Computed properties of Mg2Li3NiIn2 (P-4m2)

Mg2Li3NiIn2 was derived from MgAg2In (Fm-3m) by replacing Ag by Ni, then replacing 75% of the Ni by Li in an ordered pattern.

Method
Structure relaxed by PBE in the program Quantum ESPRESSO. Relaxed separately: the machine-learned potential SevenNet-l3i5 and PBEsol (VASP).

Computing times, on virtual CPUs of a shared server
Method | k-points | One run
PBE (Quantum ESPRESSO) | 9×9×6 | 1.8 min on 8 CPUs
PBEsol (VASP) | 9×9×6 | not given
SevenNet-l3i5 | n/a | under 1 s on 1 CPU
One run is the wall time to compute the 8-atom cell from scratch, at fixed geometry with those k-points, plus any analysis of its bands, orbitals and charges, which differs between methods.

The density of states is a broadened average over interpolated bands, and can be 20% or more from the value at the Fermi level itself. The properties listed below are for a state with no moment on Ni. The k-mesh alone changes the proportions of a cell here by 1.0%, so axial ratios and single lattice constants are uncertain by about that much.

Structure
The crystal is tetragonal (P-4m2). Its primitive cell in POSCAR format:
Mg2Li3NiIn2
1.0
0 4.5562 0
-4.5562 0 0
0 0 6.6747
Mg Li Ni In
2 3 1 2
Direct
0 0 0.4774
0.5 0.5 0.0226
0 0.5 0.25
0.5 0 0.75
0 0.5 0.75
0.5 0 0.25
0 0 0.0137
0.5 0.5 0.4863

Properties
Property | Method and value
Formation energy (eV/atom) | PBE gives −0.238, SevenNet-l3i5 gives −0.244, PBEsol gives −0.251
Volume per atom (Å³) | PBE gives 17.32, SevenNet-l3i5 gives 17.47, PBEsol gives 16.74
Bulk modulus (GPa) | SevenNet-l3i5 gives 41
Density of states within 0.4 eV of E_F (states/eV per atom) | PBE gives 0.35, PBEsol gives 0.34

It has no band gap in PBE.

Stability
At 0 K, SevenNet-l3i5 finds no imaginary vibration in a supercell of 64 atoms. Its PBE energy of mixing from MgNi2In and MgLi2In in the Fm-3m structure is −12 meV/atom.